Relaxed structures: HfPtSi

Films of HfPtSi with (110) faces were cut to different thicknesses. Each has the bulk's composition, and bare surfaces. The in-plane lattice was held at the bulk's, and all atoms relaxed.

The (110) surface of HfPtSi (Pnma), 5.0 Å film, relaxed in PBEsol:
18
Lattice="7.5891 0 0 0 7.4999 0 0 0 17.8194" pbc="T T F"
Si 2.876 6.608 7.062
Si 6.685 0.989 7.242
Hf 0.382 6.082 7.158
Pt 7.212 3.407 7.489
Pt 2.368 4.283 7.664
Hf 1.671 1.367 8.044
Si 4.1 2.682 8.14
Hf 5.082 5.138 8.09
Pt 4.548 0.346 8.255
Pt 6.98 7.154 9.564
Hf 6.446 2.362 9.729
Si 7.429 4.817 9.68
Hf 2.268 6.133 9.776
Pt 1.571 3.217 10.156
Pt 4.316 4.092 10.33
Si 4.843 6.511 10.578
Hf 3.557 1.418 10.662
Si 1.063 0.892 10.758

The (110) surface of HfPtSi (Pnma), 6.7 Å film, relaxed in PBEsol:
24
Lattice="7.5891 0 0 0 7.4999 0 0 0 19.4828" pbc="T T F"
Hf 0.408 6.168 6.783
Si 6.564 1.024 7.113
Si 2.958 6.596 7.114
Pt 7.248 3.334 7.16
Pt 2.334 4.303 7.734
Hf 1.655 1.349 7.996
Hf 5.107 5.066 8.271
Pt 4.488 0.404 8.45
Si 3.864 2.764 8.745
Si 0.193 4.637 9.008
Pt 7.028 6.982 9.122
Hf 6.364 2.372 9.617
Hf 2.354 6.121 9.866
Pt 1.69 3.232 10.36
Si 0.936 0.887 10.474
Si 4.854 6.514 10.738
Pt 4.23 4.154 11.033
Hf 3.611 1.316 11.212
Hf 7.063 5.099 11.486
Pt 6.385 0.553 11.749
Pt 1.47 7.084 12.323
Si 5.76 2.846 12.369
Si 2.154 4.774 12.37
Hf 0.721 2.418 12.7

The (110) surface of HfPtSi (Pnma), 8.3 Å film, relaxed in PBEsol:
30
Lattice="7.5891 0 0 0 7.4999 0 0 0 21.1462" pbc="T T F"
Hf 0.466 6.15 6.776
Si 6.635 0.966 7.16
Pt 7.308 3.301 7.152
Si 2.956 6.612 7.161
Pt 2.357 4.309 7.759
Hf 1.689 1.377 8.096
Hf 5.156 5.067 8.174
Pt 4.52 0.409 8.442
Si 3.949 2.764 8.637
Si 0.193 4.658 8.996
Pt 7.104 7.031 9.238
Hf 6.402 2.38 9.624
Hf 2.348 6.155 9.931
Pt 1.648 3.263 10.359
Si 4.951 6.605 10.479
Si 0.958 0.895 10.667
Pt 4.26 4.237 10.787
Hf 3.561 1.345 11.216
Hf 7.095 5.12 11.522
Pt 6.393 0.469 11.909
Si 5.715 2.842 12.15
Si 1.96 4.736 12.509
Pt 1.389 7.091 12.704
Hf 0.752 2.433 12.972
Hf 4.219 6.123 13.05
Pt 3.552 3.191 13.387
Si 2.953 0.888 13.986
Pt 6.189 4.199 13.994
Si 6.863 6.534 13.986
Hf 5.443 1.35 14.37

The (110) surface of HfPtSi (Pnma), 10.0 Å film, relaxed in PBEsol:
36
Lattice="7.5891 0 0 0 7.4999 0 0 0 22.8096" pbc="T T F"
Hf 0.411 6.165 6.785
Si 6.587 1.013 7.142
Si 2.939 6.599 7.101
Pt 7.242 3.336 7.163
Pt 2.331 4.306 7.739
Hf 1.659 1.342 8.047
Hf 5.113 5.051 8.183
Pt 4.49 0.411 8.414
Si 3.891 2.763 8.72
Si 0.16 4.662 9.013
Pt 7.054 7.015 9.201
Hf 6.381 2.365 9.64
Hf 2.345 6.168 9.854
Pt 1.651 3.241 10.306
Si 4.934 6.59 10.502
Si 0.965 0.903 10.598
Pt 4.283 4.226 10.92
Hf 3.592 1.344 11.248
Hf 7.095 5.094 11.561
Pt 6.405 0.476 11.89
Si 2.134 4.653 12.212
Si 5.754 2.84 12.307
Pt 1.448 6.991 12.504
Hf 0.753 2.418 12.956
Hf 4.307 6.115 13.169
Pt 3.634 3.265 13.609
Si 2.938 0.912 13.797
Si 6.797 6.513 14.09
Pt 6.197 4.161 14.395
Hf 5.575 1.301 14.627
Hf 1.439 5.091 14.762
Pt 0.767 0.556 15.071
Pt 3.445 7.086 15.647
Si 0.16 2.849 15.708
Si 4.101 4.763 15.668
Hf 2.688 2.415 16.024
